Computed properties of Sc2Sn2O7 (C2/m)

This crystal was built from In2Si2O7 (C2/m) by replacing In by Sc, then replacing Si by Sn.

The geometry is from r2SCAN (VASP, 520 eV cutoff) under symmetry constraints. Single-point runs followed with the hybrid B3LYP (VASP). Values from PBEsol (VASP) and the machine-learned potential SevenNet-0 follow a separate relaxation.

Computing times, on virtual CPUs of a shared Intel Xeon server
Method | k-points | One run
r2SCAN (VASP) | 5×5×5 | 9.5 min on 1 CPU
PBEsol (VASP) | 5×5×5 | 4.3 min on 1 CPU
LAK (VASP) | 5×5×5 | 3.5 min on 4 CPUs
B3LYP (VASP) | 3×3×3 | 3.6 min on 12 CPUs
SevenNet-0 | n/a | under 1 s on 1 CPU
One run is the wall time to compute the 11-atom cell from scratch, at fixed geometry with those k-points, plus any analysis of its bands, orbitals and charges, which differs between methods.

The crystal is monoclinic (C2/m). Its primitive cell in extended XYZ format, in Å:
11
Lattice="3.2777 -4.606 -0.011 3.2777 4.606 -0.011 -1.0458 0 5.28" pbc="T T T"
O 4.185 -1.672 4.248
O 1.324 -1.672 1.01
O 1.324 1.672 1.01
O 4.185 1.672 4.248
O -0.523 0 2.64
O 3.371 0 1.376
O 2.139 0 3.882
Sn 1.279 0 2.044
Sn 4.231 0 3.214
Sc 3.278 1.763 -0.011
Sc 3.278 -1.763 -0.011

Sc has 6 O at 2.04 to 2.25 Å; Sn has 5 O at 1.90 to 2.20 Å.

Property | r2SCAN | B3LYP | PBEsol | SevenNet-0
Band gap (eV) | 3.49 | 4.85 | 2.80 | n/a
Formation energy (eV/atom) | −2.632 | n/a | −2.468 | −2.428
Volume per atom (Å³) | 14.48 | n/a | 14.39 | 14.93
Bulk modulus (GPa) | n/a | n/a | 116 | 111
Harmonic-mean electron mass (m_e) | 0.488 | n/a | 0.472 | n/a
Shear modulus (GPa) | n/a | n/a | 39 | 37
Debye temperature from elasticity (K) | n/a | n/a | 398 | 391
Highest TO phonon at Γ (cm⁻¹) | n/a | n/a | 936 | 914

In r2SCAN the gap is indirect; the valence edge is mainly O p.

At 0 K, PBEsol finds it unstable, with imaginary vibration at the zone centre (down to 85i cm⁻¹).